Relaxed structures: Ba3SrH6N2Se12

In Ba3SrH6N2Se12, one Se atom in 12 (2-fold site) was replaced by P or S. All runs used one cell of 24 atoms, in which the atoms and the lattice relaxed.

P substituting for Se (2-fold site) in Ba3SrH6N2Se12 (P-6), 1 in 12, spin-polarized, relaxed in r2SCAN:
24
Lattice="8.5041 0.0539 0 -4.2054 7.448 0 0 0 9.0588" pbc="T T T"
P 0.803 1.404 0
Ba 4.317 2.562 0
Sr 0.032 5.11 0
Se -3.244 5.813 0
N -4.192 7.428 0
Se 2.437 7.472 0
H 2.954 5.164 2.095
Se 4.013 0.037 2.218
Se -1.904 3.571 2.205
Se 2.176 3.917 2.201
H -1.172 2.3 2.359
H -1.659 7.456 2.368
Se 6.671 0.064 4.529
N 8.496 0.059 4.529
Se 0.913 1.598 4.529
Ba 4.284 2.56 4.529
Ba 0.043 5.035 4.529
Se -3.305 5.867 4.529
H -1.172 2.3 6.699
H -1.659 7.456 6.691
Se 4.013 0.037 6.841
Se -1.904 3.571 6.854
Se 2.176 3.917 6.858
H 2.954 5.164 6.964

P substituting for Se (2-fold site) in Ba3SrH6N2Se12 (P-6), 1 in 12, spin-polarized, relaxed in PBE:
24
Lattice="8.5576 0.0547 0 -4.2314 7.4813 0 0 0 9.1129" pbc="T T T"
P 0.805 1.423 0
Ba 4.344 2.57 0
Sr 0.027 5.12 0
Se -3.253 5.839 0
N -4.211 7.468 0
Se 2.452 7.507 0
H 2.94 5.159 2.083
Se 4.096 0.034 2.232
Se -1.948 3.628 2.222
Se 2.167 3.892 2.211
H -1.207 2.344 2.385
H -1.618 7.49 2.392
Se 6.707 0.063 4.556
N 8.55 0.058 4.556
Se 0.923 1.614 4.556
Ba 4.308 2.572 4.556
Ba 0.047 5.053 4.556
Se -3.318 5.886 4.556
H -1.207 2.344 6.728
H -1.618 7.49 6.721
Se 4.096 0.034 6.881
Se -1.948 3.628 6.891
Se 2.167 3.892 6.902
H 2.94 5.159 7.03

S substituting for Se (2-fold site) in Ba3SrH6N2Se12 (P-6), 1 in 12, relaxed in r2SCAN:
24
Lattice="8.5279 -0.0208 0 -4.282 7.3805 0 0 0 9.1008" pbc="T T T"
Se 6.732 0.01 0
N 0.054 0.088 0
S 0.861 1.531 0
Ba 4.216 2.455 0
Sr 0.012 4.892 0
Se -3.312 5.86 0
H 7.215 2.232 2.194
Se -2.009 3.551 2.208
Se 2.166 3.86 2.232
H 2.922 5.124 2.199
H -1.67 7.311 2.212
Se -0.197 7.324 2.217
Se 6.697 -0.017 4.55
Se 0.914 1.581 4.55
Ba 4.257 2.446 4.55
Ba -0.017 4.912 4.55
Se 5.158 5.775 4.55
N 4.243 7.358 4.55
H 7.215 2.232 6.906
Se -2.009 3.551 6.892
Se 2.166 3.86 6.869
H 2.922 5.124 6.901
H -1.67 7.311 6.889
Se -0.197 7.324 6.884

S substituting for Se (2-fold site) in Ba3SrH6N2Se12 (P-6), 1 in 12, relaxed in PBE:
24
Lattice="8.5789 -0.0249 0 -4.3111 7.4238 0 0 0 9.157" pbc="T T T"
Se 6.765 0.002 0
N 0.055 0.088 0
S 0.864 1.542 0
Ba 4.236 2.467 0
Sr 0.014 4.916 0
Se -3.328 5.888 0
H 7.229 2.277 2.203
Se -2.051 3.616 2.221
Se 2.156 3.841 2.248
H 2.915 5.12 2.212
H -1.638 7.341 2.216
Se -0.15 7.366 2.23
N -0.001 0.002 4.579
Se 6.731 -0.017 4.579
Se 0.925 1.602 4.579
Ba 4.28 2.46 4.579
Ba -0.018 4.939 4.579
Se 5.192 5.802 4.579
Se -2.051 3.616 6.936
Se 2.156 3.841 6.909
H 2.915 5.12 6.945
H -1.638 7.341 6.941
Se -0.15 7.366 6.927
H 7.229 2.277 6.954
